Relaxed structures from a DFT study of Ta on La's site in La2O3 (P-3m1)

They can include metastable forms and reference structures, such as a clean host or a free molecule. Learned potentials proposed many of the starting structures, and made any amorphous part.

A periodic cell (La23O36Ta, charge -1, net moment 1 μB), relaxed in DD-RSH-CAM:
60
Lattice="7.8705 0 -6.1266 -3.9353 6.8161 -6.1266 3.9353 6.8161 6.1266" pbc="T T T"
O 3.919 9.072 -8.588
O 5.91 5.748 -8.387
O 1.976 5.708 -8.273
La 1.955 7.985 -7.757
La 3.951 4.548 -7.67
La 5.911 7.994 -7.671
O 5.592 3.697 -6.215
O 4.04 6.937 -6.157
O 5.81 10.127 -6.239
O 2.114 10.163 -6.17
O 1.936 3.456 -6.088
O 0.033 6.785 -6.07
O 7.794 6.858 -6.112
La -2.008 5.618 -4.656
La 3.918 2.368 -4.571
La 1.886 5.685 -4.576
La 5.849 5.694 -4.642
La 7.902 9.028 -4.576
La 0.087 9.133 -4.605
La 3.96 9.073 -4.61
La 5.947 12.541 -4.6
Ta 8.615 2.708 -4.314
O -2.019 7.99 -4.15
O 7.872 4.492 -4.093
O 7.868 11.295 -3.953
O 5.601 1.036 -3.945
O -0.024 4.528 -3.912
O 3.88 4.619 -3.882
O 2.008 7.927 -3.924
O 5.919 7.95 -3.913
O 3.998 11.345 -3.944
O 5.928 5.639 -2.205
O 9.828 5.752 -2.212
O 0.073 9.02 -2.208
O 2.036 12.531 -2.154
O -0.018 2.271 -2.14
O 3.872 2.336 -2.054
O 1.908 5.656 -2.081
O 7.897 9.03 -2.147
O 3.954 9.079 -2.14
La -0.009 11.354 -1.582
La 7.917 4.527 -1.528
La 3.943 4.598 -1.5
La 1.992 7.943 -1.501
La 5.928 7.916 -1.522
La 3.975 11.359 -1.523
La 1.914 1.141 -1.425
La -0.082 4.528 -1.44
La 9.871 7.946 -1.421
O 7.842 6.718 -0.083
O -0.039 13.235 -0.131
O 3.975 6.802 -0.017
O 1.973 10.211 0.032
O 1.93 3.416 0.137
La 2.081 5.676 1.542
La 3.946 9.106 1.55
La 6.036 5.75 1.551
O 4.103 4.603 2.105
O 2.002 7.956 2.19
O 5.908 7.998 2.21

A periodic cell (La23O36Ta, charge -2, net moment 2 μB), relaxed in DD-RSH-CAM:
60
Lattice="7.8705 0 -6.1266 -3.9353 6.8161 -6.1266 3.9353 6.8161 6.1266" pbc="T T T"
O 1.908 5.764 -8.362
O 5.989 5.792 -8.38
La 2.051 8.002 -7.654
La 5.806 8.002 -7.66
La 3.957 4.571 -7.65
O 3.929 9.089 -6.849
O 5.645 3.636 -6.281
O 2.001 3.427 -6.114
O -0.081 6.8 -6.066
O 3.949 6.432 -6.029
O 6.232 10.418 -6.02
La 5.835 5.61 -4.661
La -0.025 9.19 -4.659
La 6.002 12.469 -4.657
La 3.931 2.287 -4.635
La -1.979 5.673 -4.638
La 1.968 5.661 -4.611
La 3.941 9.089 -4.568
La 7.894 9.095 -4.607
O 6.197 1.322 -4.243
O 7.88 4.188 -4.208
O -2.275 8.119 -4.248
Ta 7.87 2.267 -4.137
O -0.023 4.506 -3.955
O 5.891 7.941 -4.003
O 1.968 7.977 -4.009
O 3.956 11.351 -4.001
O 3.897 4.494 -3.901
O 7.935 11.348 -3.898
O 3.983 2.15 -2.24
O 1.91 5.723 -2.209
O 6.009 5.691 -2.24
O 9.705 5.696 -2.243
O -0.047 8.983 -2.239
O 7.872 9.02 -2.199
O 2.031 12.529 -2.195
O 0.002 2.269 -2.135
O 3.94 9.088 -2.061
La 1.938 7.943 -1.555
La 5.936 7.927 -1.551
La 3.944 11.395 -1.552
La 1.968 1.153 -1.473
La 7.87 4.445 -1.532
La -0.017 4.532 -1.475
La 3.95 4.523 -1.525
La 9.858 7.937 -1.472
La -0.031 11.355 -1.522
O 2.284 3.562 -0.141
O -0.051 13.285 -0.147
O 3.949 6.781 0.01
O 1.929 10.226 0.006
O 5.563 3.602 0.1
O 0.061 6.729 0.071
O 7.899 6.901 0.061
La 1.98 5.666 1.49
La 5.887 5.689 1.52
La 3.935 9.085 1.515
O 3.917 4.6 2.233
O 2.014 7.946 2.18
O 5.885 7.99 2.181

A periodic cell (La23O36Ta, charge -3, net moment 1 μB), relaxed in DD-RSH-CAM:
60
Lattice="7.8705 0 -6.1266 -3.9353 6.8161 -6.1266 3.9353 6.8161 6.1266" pbc="T T T"
O 1.871 5.767 -8.357
O 6.015 5.812 -8.376
La 5.777 8.013 -7.724
La 3.965 4.622 -7.647
La 2.097 8.056 -7.649
O 3.95 9.16 -6.878
O 5.694 3.743 -6.291
O 1.962 3.458 -6.151
O 3.987 6.492 -6.046
O -0.203 6.809 -6.017
O 6.314 10.394 -6.002
O 6.153 1.275 -4.77
La 5.857 5.59 -4.672
La -0.046 9.178 -4.703
La 3.947 2.302 -4.632
La -2.001 5.744 -4.624
La 1.934 5.673 -4.646
La 3.982 9.064 -4.603
La 7.914 9.086 -4.6
La 6.056 12.451 -4.64
Ta 7.75 2.236 -4.188
O 7.945 4.175 -4.194
O -2.296 8.222 -4.191
O 1.971 7.989 -4.073
O -0.027 4.493 -3.964
O 3.843 4.504 -3.957
O 5.928 7.952 -3.994
O 3.986 11.328 -4.037
O 7.949 11.312 -3.867
O 3.963 2.103 -2.283
O 1.911 5.735 -2.26
O 5.955 5.724 -2.277
O -0.046 8.98 -2.284
O 2.045 12.494 -2.258
O 9.736 5.703 -2.192
O -0.018 2.251 -2.116
O 7.903 9.034 -2.137
O 3.933 9.077 -2.107
La 3.944 4.5 -1.577
La 7.808 4.494 -1.569
La 1.933 7.942 -1.58
La 3.944 11.369 -1.582
La 1.97 1.119 -1.504
La -0.001 4.535 -1.484
La 5.945 7.93 -1.54
La -0.005 11.329 -1.532
La 9.849 7.938 -1.412
O 2.279 3.544 -0.231
O 0.134 13.224 -0.131
O 5.544 3.621 0.041
O 3.905 6.792 -0.001
O 7.73 6.809 -0.034
O 1.933 10.16 -0.04
O 0.116 6.703 0.081
La 1.982 5.677 1.499
La 5.899 5.678 1.477
La 3.915 9.079 1.516
O 5.87 7.987 2.143
O 3.903 4.58 2.208
O 2.015 7.937 2.199

A periodic cell (La23O36Ta, charge -4), relaxed in DD-RSH-CAM:
60
Lattice="7.8705 0 -6.1266 -3.9353 6.8161 -6.1266 3.9353 6.8161 6.1266" pbc="T T T"
O 1.885 5.721 -8.392
O 6.034 5.775 -8.333
La 3.952 4.603 -7.676
La 2.105 8.004 -7.731
La 5.783 8.049 -7.741
O 3.932 9.09 -6.873
O 5.555 3.6 -6.282
O -0.144 6.663 -6.068
O 3.907 6.418 -6.046
O 6.274 10.388 -6.043
La 5.81 5.56 -4.667
La 1.929 5.669 -4.651
La -0.053 9.23 -4.673
La 6.06 12.474 -4.66
La 3.971 2.279 -4.598
La -1.994 5.716 -4.603
La 3.943 9.084 -4.612
La 7.901 9.059 -4.645
O 6.19 1.284 -4.463
O 7.86 4.217 -4.413
O -2.244 8.139 -4.423
Ta 7.863 2.271 -4.173
O 5.889 7.924 -4.059
O 1.956 7.983 -4.071
O 3.974 11.353 -4.065
O -0.023 4.484 -3.918
O 3.843 4.505 -3.92
O 7.952 11.299 -3.915
O 5.982 5.73 -2.276
O -0.003 8.989 -2.281
O 3.946 2.119 -2.199
O 1.922 5.729 -2.244
O 9.697 5.743 -2.199
O 7.856 9.03 -2.231
O 2.031 12.507 -2.238
O -0.001 2.272 -2.058
O 3.938 9.085 -2.134
La 7.84 4.397 -1.613
La 3.975 4.508 -1.552
La 1.943 7.94 -1.567
La 5.932 7.939 -1.56
La -0.054 11.34 -1.551
La 3.934 11.382 -1.566
La 1.958 1.098 -1.447
La 0.034 4.552 -1.445
La 9.812 7.975 -1.435
O 2.298 3.637 -0.156
O 0.036 13.224 -0.151
O 3.976 6.834 -0.022
O 7.792 7.014 0.046
O 1.96 10.161 -0.032
O 5.86 10.253 -0.024
O 5.571 3.642 0.076
O 0.21 6.775 0.062
La 1.96 5.649 1.523
La 5.915 5.715 1.481
La 3.934 9.086 1.54
O 3.947 4.636 2.207
O 2.029 7.961 2.218
O 5.864 7.998 2.211

A periodic cell (La23O36Ta, charge -2), relaxed in DD-RSH-CAM:
60
Lattice="7.8705 0 -6.1266 -3.9353 6.8161 -6.1266 3.9353 6.8161 6.1266" pbc="T T T"
O 6.06 5.776 -8.38
O 1.863 5.679 -8.301
La 5.683 7.949 -7.754
La 3.979 4.592 -7.688
La 2.007 7.909 -7.689
O 3.835 9.133 -6.993
O 5.634 3.649 -6.303
O 4.018 6.474 -6.095
O 0.05 6.883 -6.126
O 7.807 13.367 -6.082
O 6.133 10.461 -6.004
O 7.94 6.499 -5.93
La 5.869 5.579 -4.708
La 0.058 9.223 -4.665
La 3.871 2.335 -4.647
La -2.045 5.738 -4.603
La 1.953 5.695 -4.646
La 7.9 9.035 -4.612
La 3.998 9.136 -4.638
La 6.061 12.505 -4.571
Ta 7.886 2.007 -4.324
O -2.093 8.212 -4.341
O 6.042 1.433 -4.182
O -0.02 4.516 -4.035
O 5.893 7.935 -4.037
O 2.018 8.029 -4.039
O 3.921 11.362 -3.954
O 7.899 3.897 -3.946
O 3.887 4.529 -3.928
O 7.973 11.232 -3.928
O 6.032 5.673 -2.299
O 1.908 5.769 -2.266
O 3.991 2.226 -2.221
O 0.009 2.267 -2.176
O 9.722 5.681 -2.184
O -0.086 8.989 -2.207
O 7.884 8.996 -2.199
O 3.952 9.078 -2.119
O 1.987 12.558 -2.08
La 5.936 7.92 -1.573
La 1.958 7.982 -1.587
La 0.026 4.536 -1.512
La 3.942 4.598 -1.529
La 9.869 7.976 -1.459
La 3.908 11.363 -1.52
La 2.007 1.206 -1.445
La 7.858 4.58 -1.4
La -0.038 11.336 -1.449
O 2.271 3.672 -0.16
O 1.903 10.132 -0.074
O 3.961 6.793 -0.021
O 7.833 6.817 -0.006
O 5.931 10.191 0.018
O 5.585 3.75 0.116
La 1.946 5.607 1.532
La 3.93 9.075 1.513
La 5.873 5.71 1.582
O 2.012 7.91 2.176
O 5.891 8.002 2.215
O 3.916 4.594 2.314

A periodic cell (La23O36Ta, charge +1, atomic moments summing to 0.7 μB), relaxed in r2SCAN:
60
Lattice="7.8705 0 -6.1266 -3.9353 6.8161 -6.1266 3.9353 6.8161 6.1266" pbc="T T T"
O 3.882 9.117 -8.336
O 1.905 5.733 -8.246
O 5.882 5.693 -8.243
La 3.826 4.61 -7.618
La 1.939 8.014 -7.556
La 5.791 7.97 -7.597
O 3.919 6.924 -6.162
O 7.759 13.312 -6.238
O -0.141 6.938 -6.073
O 5.82 10.226 -6.143
O 7.89 6.726 -6.046
O 6.39 3.123 -5.783
La 3.94 2.251 -4.633
La -2.082 5.743 -4.611
La 1.925 5.711 -4.642
La 5.98 5.705 -4.599
La -0.151 9.111 -4.63
La 3.915 9.092 -4.582
La 7.918 9.09 -4.553
La 5.888 12.48 -4.617
Ta 7.568 2.433 -4.316
O 3.97 4.567 -4.122
O -2.466 8.182 -4.132
O 6.112 1.162 -3.966
O 7.978 4.319 -3.998
O -0.064 4.599 -4.007
O 1.901 8 -3.998
O 5.926 7.973 -3.93
O 3.914 11.348 -3.928
O 7.827 11.353 -3.871
O 3.953 2.239 -2.273
O 1.969 5.709 -2.262
O 0.015 2.298 -2.22
O 5.999 5.721 -2.234
O 9.789 5.663 -2.247
O -0.126 8.977 -2.218
O 1.962 12.538 -2.181
O 3.899 9.079 -2.134
O 7.945 9.121 -2.027
La 3.967 4.552 -1.571
La 1.907 7.955 -1.554
La 1.949 1.178 -1.484
La 0.068 4.535 -1.514
La 7.89 4.551 -1.455
La 9.93 7.877 -1.476
La 5.907 7.981 -1.489
La -0.023 11.34 -1.521
La 3.869 11.371 -1.496
O 2.234 3.575 -0.195
O 5.886 3.414 -0.075
O 3.953 6.768 -0.014
O 1.853 10.245 -0.004
O 5.881 10.243 -0.031
O 7.957 6.797 0.078
La 2.034 5.675 1.455
La 5.888 5.697 1.524
La 3.928 9.119 1.489
O 5.908 7.988 2.124
O 3.961 4.519 2.18
O 1.99 7.952 2.165
